Relaxed structures: Sc4TiAs5

The outermost plane of Sc on both faces of a (100) film of Sc4TiAs5 was replaced by Mg, Lu or Hf. The film has 20 atoms in its cell. They relaxed, at the in-plane lattice that an earlier step gave it.

A (100) film of Sc4TiAs5, about 8 Å thick ({310} on the underlying cubic axes), relaxed in PBEsol:
20
Lattice="8.4464 0 0 0 5.3503 0 0 0 20.7276" pbc="T T F"
As 0.748 0 6.382
Sc 0.587 2.675 6.701
As 6.55 2.675 7.329
Sc 6.753 0 7.497
As 4.23 0 8.187
Ti 4.304 2.675 8.476
Sc 1.707 0 8.957
As 1.776 2.675 9.057
As 7.613 0 9.949
Sc 7.637 2.675 9.933
Sc 5.033 0 10.795
As 5.057 2.675 10.779
As 2.447 0 11.67
Sc 2.516 2.675 11.77
Ti 8.365 0 12.251
As 8.44 2.675 12.54
Sc 5.916 2.675 13.231
As 6.12 0 13.398
Sc 3.636 0 14.027
As 3.476 2.675 14.346

A (100) film of Sc4TiAs5, about 8 Å thick ({310} on the underlying cubic axes), with Mg for the outermost Sc, relaxed in PBEsol:
20
Lattice="8.4464 0 0 0 5.3503 0 0 0 20.9642" pbc="T T F"
As 0.727 0 6.489
Mg 0.591 2.675 6.768
As 6.479 2.675 7.443
Sc 6.749 0 7.526
As 4.245 0 8.387
Ti 4.303 2.675 8.651
Sc 1.7 0 9.005
As 1.801 2.675 9.184
As 7.596 0 10.015
Sc 7.642 2.675 9.978
As 5.073 2.675 10.949
Sc 5.027 0 10.986
As 2.422 0 11.78
Sc 2.524 2.675 11.96
Ti 8.366 0 12.314
As 8.424 2.675 12.577
Sc 5.921 2.675 13.438
As 6.191 0 13.522
Mg 3.632 0 14.197
As 3.496 2.675 14.476

A (100) film of Sc4TiAs5, about 8 Å thick ({310} on the underlying cubic axes), with Lu for the outermost Sc, relaxed in PBEsol:
20
Lattice="8.4464 0 0 0 5.3503 0 0 0 20.9642" pbc="T T F"
As 0.759 0 6.431
Lu 0.626 2.675 6.744
As 6.514 2.675 7.436
Sc 6.75 0 7.602
As 4.232 0 8.318
Ti 4.293 2.675 8.612
Sc 1.707 0 9.058
As 1.779 2.675 9.204
As 7.613 0 10.05
Sc 7.628 2.675 10.041
Sc 5.042 0 10.923
As 5.056 2.675 10.915
As 2.444 0 11.76
Sc 2.517 2.675 11.906
Ti 8.376 0 12.352
As 8.438 2.675 12.647
Sc 5.919 2.675 13.362
As 6.155 0 13.528
Lu 3.597 0 14.22
As 3.464 2.675 14.533

A (100) film of Sc4TiAs5, about 8 Å thick ({310} on the underlying cubic axes), with Hf for the outermost Sc, relaxed in PBEsol:
20
Lattice="8.4464 0 0 0 5.3503 0 0 0 20.9642" pbc="T T F"
As 0.779 0 6.474
Hf 0.577 2.675 6.919
As 6.571 2.675 7.451
Sc 6.767 0 7.654
As 4.224 0 8.259
Ti 4.31 2.675 8.572
Sc 1.728 0 9.115
As 1.769 2.675 9.199
As 7.62 0 10.085
Sc 7.629 2.675 10.08
Sc 5.041 0 10.884
As 5.05 2.675 10.879
As 2.454 0 11.765
Sc 2.495 2.675 11.849
Ti 8.359 0 12.392
As 0 2.675 12.705
Sc 5.903 2.675 13.311
As 6.099 0 13.513
Hf 3.646 0 14.045
As 3.444 2.675 14.49
